Relaxed structures: CoSi2

Films of CoSi2 with (311) faces were cut to different thicknesses. Each has the bulk's composition, and bare surfaces. The in-plane lattice was held at the bulk's, and all atoms relaxed.

The (311) surface of CoSi2 (Fm-3m), 4.8 Å film, relaxed in PBEsol (VASP):
9
Lattice="6.5069 0 0 -1.0845 3.5968 0 0 0 17.0035" pbc="T T F"
Si 0.087 1.988 6.632
Co 2.226 2.633 6.94
Si 4.413 3.293 7.266
Si 3.213 0.969 8.086
Co 5.422 1.635 8.502
Si 1.125 2.301 8.917
Si 5.347 3.574 9.738
Co 2.112 0.637 10.064
Si 4.251 1.282 10.371

The (311) surface of CoSi2 (Fm-3m), 6.4 Å film, relaxed in PBEsol (VASP):
12
Lattice="6.5069 0 0 -1.0845 3.5968 0 0 0 18.6049" pbc="T T F"
Si -0.186 1.906 6.688
Co 1.993 2.563 6.772
Si 4.231 3.238 7.211
Si 3.122 0.941 7.803
Co 5.24 1.58 8.682
Si 1.082 2.288 8.85
Si 0.002 0.001 9.755
Co 2.351 0.709 9.923
Si 4.469 1.347 10.802
Si 2.276 2.648 11.394
Co 4.514 3.323 11.833
Si 1.27 0.383 11.917

The (311) surface of CoSi2 (Fm-3m), 8.0 Å film, relaxed in PBEsol (VASP):
15
Lattice="6.5069 0 0 -1.0845 3.5968 0 0 0 20.2063" pbc="T T F"
Si 0.125 1.999 6.583
Co 2.275 2.648 6.92
Si 4.465 3.308 7.242
Si 3.277 0.988 8.089
Co 5.492 1.656 8.503
Si 1.158 2.311 8.872
Si 5.404 3.591 9.739
Co 2.169 0.654 10.103
Si 4.356 1.313 10.467
Si 2.096 2.594 11.335
Co 4.268 3.249 11.703
Si 1.061 0.32 12.117
Si 5.295 1.596 12.965
Co 0.978 2.257 13.287
Si 3.129 2.905 13.624
